Relaxed structures: Ta2W3S5Se5

In Ta2W3S5Se5, one Se atom in 15 (site 1 of 5) was replaced by P or Te. All runs used one cell of 45 atoms, in which the atoms and the lattice relaxed.

Ta2W3S5Se5 (Cm), relaxed in HSE06+D3(BJ):
{"group": "Cm", "cell": {"a": 12.246, "b": 3.245, "c": 14.533, "beta": 106.76}, "sites": [["S", "2a", 0.011, 0, 0.2749], ["S", "2a", 0.0499, 0, 0.8504], ["S", "2a", 0.2141, 0, 0.688], ["S", "2a", 0.3475, 0.5, 0.4559], ["S", "2a", 0.4573, 0, 0.6563], ["Se", "2a", 0.103, 0.5, 0.4866], ["Se", "2a", 0.1608, 0.5, 0.0469], ["Se", "2a", 0.2676, 0, 0.2471], ["Se", "2a", 0.3019, 0.5, 0.883], ["Se", "2a", 0.4071, 0, 0.0821], ["Ta", "2a", 0.1929, 0, 0.3909], ["Ta", "2a", 0.304, 0.5, 0.6091], ["W", "2a", 0.1026, 0.5, 0.1995], ["W", "2a", 0.4003, 0, 0.8015], ["W", "2a", 0.4992, 0.5, 0.9964]]}

P substituting for Se (site 1 of 5) in Ta2W3S5Se5 (Cm), 1 in 15, relaxed in r2SCAN+D3(BJ):
45
Lattice="-6.3348 -4.9489 -0.0125 -6.3348 4.9489 -0.0125 4.4379 0 -14.1289" pbc="T T T"
W -1.895 -1.642 -14.092
W -8.224 0 -14.073
W -1.895 1.642 -14.092
Se 0.043 -1.668 -12.478
P -6.411 0 -12.483
Se 0.043 1.668 -12.478
S -3.114 -1.648 -12.039
S 3.174 0 -12.012
S -3.114 1.648 -12.039
W -1.501 -3.335 -11.337
W -1.498 0 -11.333
W -1.501 3.335 -11.337
S -6.038 -1.644 -9.733
S 0.294 0 -9.717
S -6.038 1.644 -9.733
S -2.806 -3.299 -9.281
S -2.802 0 -9.294
S -2.806 3.299 -9.281
Ta -1.132 -1.652 -8.618
Ta -7.471 0 -8.64
Ta -1.132 1.652 -8.618
Se -5.53 -3.298 -6.871
Se -5.534 0 -6.871
Se -5.53 3.298 -6.871
S -2.324 -1.647 -6.466
S -8.656 0 -6.476
S -2.324 1.647 -6.466
Ta -7.056 -1.652 -5.559
Ta -7.056 1.652 -5.559
Ta -0.718 0 -5.546
S -5.335 -1.647 -3.891
S 1.002 0 -3.878
S -5.335 1.647 -3.891
Se -8.576 -1.65 -3.52
Se -2.239 0 -3.509
Se -8.576 1.65 -3.52
W -6.759 -3.299 -2.838
W -6.764 0 -2.829
W -6.759 3.299 -2.838
Se -4.855 -3.306 -1.161
Se -4.849 0 -1.172
Se -4.855 3.306 -1.161
Se -8.098 -3.293 -0.678
Se -8.111 0 -0.667
Se -8.098 3.293 -0.678

P substituting for Se (site 1 of 5) in Ta2W3S5Se5 (Cm), 1 in 15, relaxed in rVV10:
45
Lattice="-6.3844 -5.0217 -0.0122 -6.3844 5.0217 -0.0122 4.4737 0 -14.3381" pbc="T T T"
W -1.909 -1.666 -14.296
W -8.286 0 -14.271
W -1.909 1.666 -14.296
Se 0.067 -1.693 -12.657
P -6.445 0 -12.663
Se 0.067 1.693 -12.657
S -3.146 -1.673 -12.213
S 3.185 0 -12.186
S -3.146 1.673 -12.213
W -1.51 -3.389 -11.5
W -1.508 0 -11.495
W -1.51 3.389 -11.5
S -6.071 -1.669 -9.87
S 0.309 0 -9.855
S -6.071 1.669 -9.87
S -2.837 -3.347 -9.415
S -2.835 0 -9.428
S -2.837 3.347 -9.415
Ta -7.527 0 -8.765
Ta -1.139 -1.676 -8.74
Ta -1.139 1.676 -8.74
Se -5.545 -3.346 -6.971
Se -5.55 0 -6.971
Se -5.545 3.346 -6.971
S -2.352 -1.671 -6.563
S -8.73 0 -6.574
S -2.352 1.671 -6.563
Ta -7.112 -1.678 -5.653
Ta -7.112 1.678 -5.653
Ta -0.725 0 -5.642
S -5.373 -1.67 -3.952
S -5.373 1.67 -3.952
S 1.013 0 -3.939
Se -8.669 -1.673 -3.581
Se -2.281 0 -3.572
Se -8.669 1.673 -3.581
W -6.818 -3.347 -2.886
W -6.823 0 -2.873
W -6.818 3.347 -2.886
Se -4.878 -3.355 -1.18
Se -4.87 0 -1.19
Se -4.878 3.355 -1.18
Se -8.181 -3.342 -0.688
Se -8.196 0 -0.673
Se -8.181 3.342 -0.688

P substituting for Se (site 1 of 5) in Ta2W3S5Se5 (Cm), 1 in 15, relaxed in HSE06+D3(BJ):
45
Lattice="-6.0683 -4.8739 -0.0434 -6.0683 4.8739 -0.0434 4.182 0 -13.8782" pbc="T T T"
W -1.894 -1.617 -13.873
W -7.955 0 -13.892
W -1.894 1.617 -13.873
Se 0.039 -1.643 -12.286
P -6.131 0 -12.327
Se 0.039 1.643 -12.286
S -3.124 -1.62 -11.849
S 2.912 0 -11.794
S -3.124 1.62 -11.849
W -1.505 -3.28 -11.166
W -1.503 0 -11.162
W -1.505 3.28 -11.166
S -5.769 -1.618 -9.628
S 0.297 0 -9.578
S -5.769 1.618 -9.628
S -2.808 -3.247 -9.132
S -2.804 0 -9.143
S -2.808 3.247 -9.132
Ta -1.132 -1.627 -8.487
Ta -7.206 0 -8.54
Ta -1.132 1.627 -8.487
Se -5.262 -3.246 -6.809
Se -5.267 0 -6.811
Se -5.262 3.246 -6.809
S -2.315 -1.623 -6.353
S -8.383 0 -6.395
S -2.315 1.623 -6.353
Ta -6.773 -1.624 -5.492
Ta -0.701 0 -5.451
Ta -6.773 1.624 -5.492
S -5.046 -1.621 -3.86
S -5.046 1.621 -3.86
S 1.027 0 -3.818
Se -8.292 -1.626 -3.49
Se -2.221 0 -3.452
Se -8.292 1.626 -3.49
W -6.478 -3.25 -2.821
W -6.486 0 -2.812
W -6.478 3.25 -2.821
Se -4.589 -3.256 -1.169
Se -4.586 0 -1.18
Se -4.589 3.256 -1.169
Se -7.831 -3.244 -0.702
Se -7.848 0 -0.683
Se -7.831 3.244 -0.702

Te substituting for Se (site 1 of 5) in Ta2W3S5Se5 (Cm), 1 in 15, relaxed in r2SCAN+D3(BJ):
45
Lattice="-6.4164 -4.9566 0.0341 -6.4164 4.9566 0.0341 4.6011 0 -14.2089" pbc="T T T"
W -1.807 -1.651 -14.129
W -8.218 0 -14.116
W -1.807 1.651 -14.129
Se 0.126 -1.63 -12.497
Te -6.063 0 -12.482
Se 0.126 1.63 -12.497
S -3.04 -1.659 -12.075
S 3.416 0 -12.109
S -3.04 1.659 -12.075
W -1.439 0 -11.351
W -1.416 -3.283 -11.34
W -1.416 3.283 -11.34
S -6.07 -1.666 -9.657
S 0.332 0 -9.709
S -6.07 1.666 -9.657
S -2.764 -3.307 -9.324
S -2.776 0 -9.326
S -2.764 3.307 -9.324
Ta -1.11 -1.649 -8.623
Ta -7.513 0 -8.595
Ta -1.11 1.649 -8.623
Se -5.6 -3.308 -6.821
Se -5.593 0 -6.821
Se -5.6 3.308 -6.821
S -2.318 -1.652 -6.485
S -8.727 0 -6.458
S -2.318 1.652 -6.485
Ta -0.719 0 -5.552
Ta -7.131 -1.653 -5.523
Ta -7.131 1.653 -5.523
S -5.406 -1.655 -3.859
S 1.003 0 -3.887
S -5.406 1.655 -3.859
Se -8.657 -1.649 -3.487
Se -2.244 0 -3.514
Se -8.657 1.649 -3.487
W -6.841 -3.302 -2.8
W -6.83 0 -2.809
W -6.841 3.302 -2.8
Se -4.926 -3.293 -1.144
Se -4.924 0 -1.133
Se -4.926 3.293 -1.144
Se -8.171 0 -0.659
Se -8.182 -3.302 -0.638
Se -8.182 3.302 -0.638

Te substituting for Se (site 1 of 5) in Ta2W3S5Se5 (Cm), 1 in 15, relaxed in rVV10:
45
Lattice="-6.4521 -5.0315 0.0417 -6.4521 5.0315 0.0417 4.6423 0 -14.4295" pbc="T T T"
W -1.8 -1.676 -14.336
W -8.249 0 -14.316
W -1.8 1.676 -14.336
Se 0.169 -1.654 -12.678
Te -6.056 0 -12.653
Se 0.169 1.654 -12.678
S -3.052 -1.684 -12.254
S 3.437 0 -12.296
S -3.052 1.684 -12.254
W -1.409 -3.333 -11.504
W -1.43 0 -11.516
W -1.409 3.333 -11.504
S -6.079 -1.691 -9.785
S 0.361 0 -9.845
S -6.079 1.691 -9.785
S -2.782 -3.356 -9.462
S -2.794 0 -9.464
S -2.782 3.356 -9.462
Ta -1.105 -1.673 -8.746
Ta -7.544 0 -8.71
Ta -1.105 1.673 -8.746
Se -5.591 -3.358 -6.911
Se -5.585 0 -6.912
Se -5.591 3.358 -6.911
S -2.339 -1.677 -6.585
S -8.784 0 -6.55
S -2.339 1.677 -6.585
Ta -0.721 0 -5.654
Ta -7.168 -1.678 -5.617
Ta -7.168 1.678 -5.617
S -5.43 -1.681 -3.914
S 1.014 0 -3.948
S -5.43 1.681 -3.914
Se -2.282 0 -3.581
Se -8.73 -1.673 -3.546
Se -8.73 1.673 -3.546
W -6.871 0 -2.85
W -6.884 -3.352 -2.839
W -6.884 3.352 -2.839
Se -4.934 -3.344 -1.156
Se -4.934 3.344 -1.156
Se -4.931 0 -1.144
Se -8.237 0 -0.665
Se -8.251 -3.351 -0.641
Se -8.251 3.351 -0.641

Te substituting for Se (site 1 of 5) in Ta2W3S5Se5 (Cm), 1 in 15, relaxed in HSE06+D3(BJ):
45
Lattice="-6.1549 -4.8781 -0.0091 -6.1549 4.8781 -0.0091 4.3194 0 -13.9412" pbc="T T T"
W -1.839 -1.626 -13.906
W -7.993 0 -13.932
W -1.839 1.626 -13.906
Se 0.089 -1.607 -12.305
Te -5.852 0 -12.33
Se 0.089 1.607 -12.305
S -3.079 -1.635 -11.877
S 3.103 0 -11.867
S -3.079 1.635 -11.877
W -1.457 -3.234 -11.165
W -1.475 0 -11.178
W -1.457 3.234 -11.165
S -5.83 -1.638 -9.569
S 0.312 0 -9.577
S -5.83 1.638 -9.569
S -2.793 -3.254 -9.162
S -2.803 0 -9.166
S -2.793 3.254 -9.162
Ta -1.128 -1.623 -8.489
Ta -7.272 0 -8.504
Ta -1.128 1.623 -8.489
Se -5.344 -3.256 -6.78
Se -5.339 0 -6.781
Se -5.344 3.256 -6.78
S -2.317 -1.627 -6.365
S -8.465 0 -6.38
S -2.317 1.627 -6.365
Ta -6.853 -1.626 -5.464
Ta -0.703 0 -5.451
Ta -6.853 1.626 -5.464
S -5.117 -1.631 -3.843
S 1.029 0 -3.826
S -5.117 1.631 -3.843
Se -8.379 -1.622 -3.469
Se -2.229 0 -3.453
Se -8.379 1.622 -3.469
W -6.566 -3.249 -2.794
W -6.551 0 -2.807
W -6.566 3.249 -2.794
Se -4.667 -3.244 -1.162
Se -4.664 0 -1.152
Se -4.667 3.244 -1.162
Se -7.926 -3.249 -0.673
Se -7.91 0 -0.702
Se -7.926 3.249 -0.673
